Relaxed structures: SiGe2

One point defect at a time was put into SiGe2: Ge vacancy (site 2 of 8); Ge vacancy (site 6 of 8); Ge vacancy (site 8 of 8). The perfect cell has 36 atoms. Its lattice was held, and the atoms relaxed.

SiGe2 (P3m1), relaxed in r2SCAN (VASP):
{"group": "P3m1", "cell": {"a": 3.952, "c": 19.356}, "sites": [["Ge", "1a", 0, 0, 0.4948], ["Ge", "1a", 0, 0, 0.8787], ["Ge", "1b", "1/3", "2/3", 0.7085], ["Ge", "1b", "1/3", "2/3", 0.835], ["Ge", "1c", "2/3", "1/3", 0.043], ["Ge", "1c", "2/3", "1/3", 0.1702], ["Ge", "1c", "2/3", "1/3", 0.5385], ["Ge", "1c", "2/3", "1/3", 0.665], ["Si", "1a", 0, 0, 0.0025], ["Si", "1a", 0, 0, 0.3707], ["Si", "1b", "1/3", "2/3", 0.2108], ["Si", "1b", "1/3", "2/3", 0.3323]]}

A neutral Ge vacancy (site 2 of 8) in SiGe2 (P3m1), 36-atom cell, relaxed in r2SCAN (VASP):
{"group": "P31m", "cell": {"a": 6.844, "c": 19.356}, "sites": [["Ge", "1a", 0, 0, 0.0582], ["Ge", "1a", 0, 0, 0.5366], ["Ge", "1a", 0, 0, 0.6649], ["Ge", "2b", "1/3", "2/3", 0.0455], ["Ge", "2b", "1/3", "2/3", 0.1723], ["Ge", "2b", "1/3", "2/3", 0.537], ["Ge", "2b", "1/3", "2/3", 0.6646], ["Ge", "3c", 0, 0.334, 0.71], ["Ge", "3c", 0, 0.3351, 0.8379], ["Ge", "3c", 0, 0.6656, 0.4916], ["Ge", "3c", 0, 0.6707, 0.8831], ["Si", "3c", 0, 0.3066, 0.2034], ["Si", "3c", 0, 0.3285, 0.3264], ["Si", "3c", 0, 0.6652, 0.366], ["Si", "3c", 0, 0.6714, 0.0087]]}

A neutral Ge vacancy (site 2 of 8) in SiGe2 (P3m1), 36-atom cell, relaxed in PBEsol (GPAW):
{"group": "P31m", "cell": {"a": 6.859, "c": 19.389}, "sites": [["Ge", "1a", 0, 0, 0.0657], ["Ge", "1a", 0, 0, 0.5355], ["Ge", "1a", 0, 0, 0.6645], ["Ge", "2b", "1/3", "2/3", 0.0467], ["Ge", "2b", "1/3", "2/3", 0.1738], ["Ge", "2b", "1/3", "2/3", 0.5364], ["Ge", "2b", "1/3", "2/3", 0.6644], ["Ge", "3c", 0, 0.3341, 0.7104], ["Ge", "3c", 0, 0.3359, 0.8388], ["Ge", "3c", 0, 0.6649, 0.4902], ["Ge", "3c", 0, 0.6719, 0.8847], ["Si", "3c", 0, 0.2919, 0.2007], ["Si", "3c", 0, 0.3273, 0.3243], ["Si", "3c", 0, 0.6644, 0.3641], ["Si", "3c", 0, 0.6741, 0.0107]]}

A neutral Ge vacancy (site 6 of 8) in SiGe2 (P3m1), 36-atom cell, relaxed in r2SCAN (VASP):
{"group": "P31m", "cell": {"a": 6.844, "c": 19.356}, "sites": [["Ge", "1a", 0, 0, 0.8238], ["Ge", "2b", "1/3", "2/3", 0.7036], ["Ge", "2b", "1/3", "2/3", 0.8305], ["Ge", "3c", 0, 0.3312, 0.8732], ["Ge", "3c", 0, 0.334, 0.4987], ["Ge", "3c", 0, 0.6655, 0.0401], ["Ge", "3c", 0, 0.6662, 0.1689], ["Ge", "3c", 0, 0.6708, 0.5451], ["Ge", "3c", 0, 0.7186, 0.6743], ["Si", "1a", 0, 0, 0.2107], ["Si", "1a", 0, 0, 0.334], ["Si", "2b", "1/3", "2/3", 0.2107], ["Si", "2b", "1/3", "2/3", 0.3335], ["Si", "3c", 0, 0.3303, 0.9987], ["Si", "3c", 0, 0.3346, 0.373]]}

A neutral Ge vacancy (site 6 of 8) in SiGe2 (P3m1), 36-atom cell, relaxed in PBEsol (GPAW):
{"group": "P31m", "cell": {"a": 6.859, "c": 19.389}, "sites": [["Ge", "1a", 0, 0, 0.8085], ["Ge", "2b", "1/3", "2/3", 0.7039], ["Ge", "2b", "1/3", "2/3", 0.8315], ["Ge", "3c", 0, 0.3196, 0.8737], ["Ge", "3c", 0, 0.3327, 0.4984], ["Ge", "3c", 0, 0.6656, 0.0408], ["Ge", "3c", 0, 0.6663, 0.1694], ["Ge", "3c", 0, 0.6694, 0.5464], ["Ge", "3c", 0, 0.7286, 0.6753], ["Si", "1a", 0, 0, 0.2113], ["Si", "1a", 0, 0, 0.3344], ["Si", "2b", "1/3", "2/3", 0.2112], ["Si", "2b", "1/3", "2/3", 0.3337], ["Si", "3c", 0, 0.3306, 0.9988], ["Si", "3c", 0, 0.3345, 0.3729]]}

A neutral Ge vacancy (site 8 of 8) in SiGe2 (P3m1), 36-atom cell, relaxed in r2SCAN (VASP):
{"group": "P31m", "cell": {"a": 6.844, "c": 19.356}, "sites": [["Ge", "1a", 0, 0, 0.496], ["Ge", "2b", "1/3", "2/3", 0.4953], ["Ge", "2b", "1/3", "2/3", 0.8748], ["Ge", "3c", 0, 0.3299, 0.0367], ["Ge", "3c", 0, 0.3302, 0.166], ["Ge", "3c", 0, 0.334, 0.6693], ["Ge", "3c", 0, 0.3347, 0.5413], ["Ge", "3c", 0, 0.6712, 0.7158], ["Ge", "3c", 0, 0.7166, 0.8452], ["Si", "1a", 0, 0, 0.37], ["Si", "1a", 0, 0, 0.9899], ["Si", "2b", "1/3", "2/3", 0.37], ["Si", "2b", "1/3", "2/3", 0.9986], ["Si", "3c", 0, 0.6656, 0.2075], ["Si", "3c", 0, 0.6661, 0.3306]]}

A neutral Ge vacancy (site 8 of 8) in SiGe2 (P3m1), 36-atom cell, relaxed in PBEsol (GPAW):
{"group": "P31m", "cell": {"a": 6.859, "c": 19.389}, "sites": [["Ge", "1a", 0, 0, 0.4963], ["Ge", "2b", "1/3", "2/3", 0.4955], ["Ge", "2b", "1/3", "2/3", 0.8741], ["Ge", "3c", 0, 0.3269, 0.0354], ["Ge", "3c", 0, 0.3293, 0.165], ["Ge", "3c", 0, 0.3343, 0.6705], ["Ge", "3c", 0, 0.335, 0.542], ["Ge", "3c", 0, 0.6717, 0.7178], ["Ge", "3c", 0, 0.7264, 0.8478], ["Si", "1a", 0, 0, 0.3697], ["Si", "1a", 0, 0, 0.9831], ["Si", "2b", "1/3", "2/3", 0.3696], ["Si", "2b", "1/3", "2/3", 0.9982], ["Si", "3c", 0, 0.665, 0.207], ["Si", "3c", 0, 0.6659, 0.3303]]}
